Relaxed structures: MoReS2Te2

In MoReS2Te2, one Te atom in 8 (next to 2 Mo and 1 Re) was replaced by As or Se. All runs used one cell of 24 atoms, in which the atoms and the lattice relaxed.

As substituting for Te (next to 2 Mo and 1 Re) in MoReS2Te2 (Imm2), 1 in 8, relaxed in PBE (VASP):
24
Lattice="7.1015 0 0.0162 0 7.3757 0 0.0234 0 10.1795" pbc="T T T"
Mo 7.09 1.404 0.975
Mo 7.09 5.972 0.975
S 1.843 0 1.304
S 5.229 0 1.297
Te 1.716 3.688 1.34
Te 5.339 3.688 1.319
S 3.532 1.813 3.76
Te 7.093 1.916 3.831
Te 7.093 5.46 3.831
S 3.532 5.562 3.76
Re 2.155 3.688 4.103
Re 4.925 3.688 4.089
Mo 3.529 2.271 6.065
Mo 3.529 5.104 6.065
Te 5.282 0 6.386
S 1.674 3.688 6.411
S 5.381 3.688 6.4
As 2.216 0 6.662
S 0.03 1.863 8.818
S 0.03 5.513 8.818
Te 3.568 1.773 8.906
Te 3.568 5.603 8.906
Re 1.415 0 9.171
Re 5.74 0 9.172

Se substituting for Te (next to 2 Mo and 1 Re) in MoReS2Te2 (Imm2), 1 in 8, relaxed in PBE (VASP):
24
Lattice="7.1222 0 0.0927 0 7.2821 0 0.1337 0 10.208" pbc="T T T"
Mo 0.025 1.397 0.951
Mo 0.025 5.885 0.951
S 1.889 0 1.286
S 5.28 0 1.358
Te 1.786 3.641 1.379
Te 5.393 3.641 1.411
S 3.57 1.77 3.831
S 3.57 5.512 3.831
Te 7.131 1.887 3.91
Te 7.131 5.395 3.91
Re 2.189 3.641 4.166
Re 4.96 3.641 4.173
Mo 3.586 2.221 6.142
Mo 3.586 5.061 6.142
Te 5.403 0 6.498
S 1.728 3.641 6.475
S 5.432 3.641 6.476
Se 1.998 0 6.555
S 0.169 1.868 8.851
S 0.169 5.414 8.851
Te 3.728 1.753 8.962
Te 3.728 5.529 8.962
Re 1.564 0 9.18
Re 5.907 0 9.267
